Relaxed structures: GeSi2N4

In GeSi2N4, every Ge atom was replaced by Hf or Pb. Each began in the structure of GeSi2N4, and the atoms and the lattice relaxed within its symmetry.

HfSi2N4 (Imma), relaxed in PBEsol (VASP):
{"group": "Imma", "cell": {"a": 5.822, "b": 5.858, "c": 8.18}, "sites": [["Hf", "4b", 0, 0, 0.5], ["N", "8h", 0, 0.0182, 0.7597], ["N", "8i", 0.2423, 0.25, 0.988], ["Si", "4d", 0.25, 0.25, 0.75], ["Si", "4e", 0, 0.25, 0.1157]]}

HfSi2N4 (Imma), held on the lattice of GeSi2N4, relaxed in PBEsol (VASP):
{"group": "Imma", "cell": {"a": 5.586, "b": 5.603, "c": 7.914}, "sites": [["Hf", "4b", 0, 0, 0.5], ["N", "8h", 0, 0.017, 0.2393], ["N", "8i", 0.2373, 0.25, 0.0143], ["Si", "4c", 0.25, 0.25, 0.25], ["Si", "4e", 0, 0.25, 0.8807]]}
